Relaxed structures: TaNbAsP

Biaxial strain was applied to TaNbAsP in the (010) plane. Positive strain is tensile. Indices refer to the conventional cell of the ordered crystal (Pc). The atoms and the rest of the lattice relaxed, so that the only stress is the imposed one.

TaNbAsP (Pc), relaxed in PBE (VASP):
{"group": "Pc", "cell": {"a": 4.815, "b": 4.823, "c": 6.265, "beta": 112.63}, "sites": [["As", "2a", 0.0857, 0.1222, 0.6673], ["Nb", "2a", 0.5046, 0.1317, 0.5], ["P", "2a", 0.5805, 0.3731, 0.1631], ["Ta", "2a", 0.9945, 0.3806, 0.0001]]}

TaNbAsP (Pc), -1.6% biaxial strain in the (010) plane, relaxed in PBE (VASP):
{"group": "Pc", "cell": {"a": 4.738, "b": 4.856, "c": 6.165, "beta": 112.63}, "sites": [["As", "2a", 0.0856, 0.1223, 0.6667], ["Nb", "2a", 0.5047, 0.1319, 0.5002], ["P", "2a", 0.5798, 0.3733, 0.1626], ["Ta", "2a", 0.9952, 0.3806, 0.0011]]}

TaNbAsP (Pc), -0.8% biaxial strain in the (010) plane, relaxed in PBE (VASP):
{"group": "Pc", "cell": {"a": 4.777, "b": 4.839, "c": 6.215, "beta": 112.63}, "sites": [["As", "2a", 0.0856, 0.1222, 0.667], ["Nb", "2a", 0.5046, 0.1318, 0.5001], ["P", "2a", 0.5801, 0.3732, 0.1628], ["Ta", "2a", 0.9948, 0.3806, 0.0006]]}

TaNbAsP (Pc), +0.8% biaxial strain in the (010) plane, relaxed in PBE (VASP):
{"group": "Pc", "cell": {"a": 4.854, "b": 4.808, "c": 6.315, "beta": 112.63}, "sites": [["As", "2a", 0.0858, 0.1222, 0.6677], ["Nb", "2a", 0.5046, 0.1316, 0.4999], ["P", "2a", 0.5808, 0.3731, 0.1634], ["Ta", "2a", 0.994, 0.3805, 0.9995]]}

TaNbAsP (Pc), +1.6% biaxial strain in the (010) plane, relaxed in PBE (VASP):
{"group": "Pc", "cell": {"a": 4.892, "b": 4.792, "c": 6.366, "beta": 112.63}, "sites": [["As", "2a", 0.0859, 0.1221, 0.668], ["Nb", "2a", 0.5046, 0.1315, 0.4999], ["P", "2a", 0.5812, 0.373, 0.1637], ["Ta", "2a", 0.9935, 0.3805, 0.9989]]}

TaNbAsP (Pc), +1.6% biaxial strain in the (010) plane, other dimensions held, relaxed in PBE (VASP):
{"group": "Pc", "cell": {"a": 4.892, "b": 4.823, "c": 6.366, "beta": 112.63}, "sites": [["As", "2a", 0.0858, 0.1222, 0.6678], ["Nb", "2a", 0.5046, 0.1316, 0.4998], ["P", "2a", 0.5812, 0.3732, 0.1636], ["Ta", "2a", 0.9937, 0.3805, 0.9992]]}
